Relaxed structures: Hf2Ti3CN4

Shear strain was applied to Hf2Ti3CN4 between [0001] and [1-100]. The strain is the decrease of the right angle between them, in hundredths of a radian. Only the atoms relaxed in the strained cells.

Hf2Ti3CN4 (R3m), +0.75% shear strain between [0001] and [1-100], relaxed in PBE (VASP):
{"group": "Cm", "cell": {"a": 5.4, "b": 3.117, "c": 12.726, "beta": 97.7}, "sites": [["C", "2a", 0.2963, 0, 0.8871], ["Hf", "2a", 0.403, 0, 0.2098], ["Hf", "2a", 0.4971, 0.5, 0.9919], ["N", "2a", 0.0011, 0.5, 0.5039], ["N", "2a", 0.1032, 0, 0.3118], ["N", "2a", 0.2013, 0.5, 0.104], ["N", "2a", 0.3976, 0.5, 0.692], ["Ti", "2a", 0.0981, 0.5, 0.7913], ["Ti", "2a", 0.1993, 0, 0.5982], ["Ti", "2a", 0.303, 0.5, 0.41]]}

Hf2Ti3CN4 (R3m), +1.5% shear strain between [0001] and [1-100], relaxed in PBE (VASP):
{"group": "Cm", "cell": {"a": 5.4, "b": 3.117, "c": 12.713, "beta": 97.28}, "sites": [["C", "2a", 0.297, 0, 0.8871], ["Hf", "2a", 0.4027, 0, 0.2098], ["Hf", "2a", 0.4969, 0.5, 0.9919], ["N", "2a", 0.0008, 0.5, 0.5039], ["N", "2a", 0.1025, 0, 0.3118], ["N", "2a", 0.2012, 0.5, 0.104], ["N", "2a", 0.3978, 0.5, 0.692], ["Ti", "2a", 0.0992, 0.5, 0.7913], ["Ti", "2a", 0.1992, 0, 0.5982], ["Ti", "2a", 0.3026, 0.5, 0.41]]}

Hf2Ti3CN4 (R3m), +2.25% shear strain between [0001] and [1-100], relaxed in PBE (VASP):
{"group": "Cm", "cell": {"a": 5.4, "b": 3.117, "c": 12.7, "beta": 96.86}, "sites": [["C", "2a", 0.2976, 0, 0.8871], ["Hf", "2a", 0.4024, 0, 0.2098], ["Hf", "2a", 0.4967, 0.5, 0.9919], ["N", "2a", 0.0006, 0.5, 0.5039], ["N", "2a", 0.1018, 0, 0.3118], ["N", "2a", 0.2012, 0.5, 0.104], ["N", "2a", 0.3981, 0.5, 0.692], ["Ti", "2a", 0.1002, 0.5, 0.7913], ["Ti", "2a", 0.1991, 0, 0.5982], ["Ti", "2a", 0.3023, 0.5, 0.41]]}
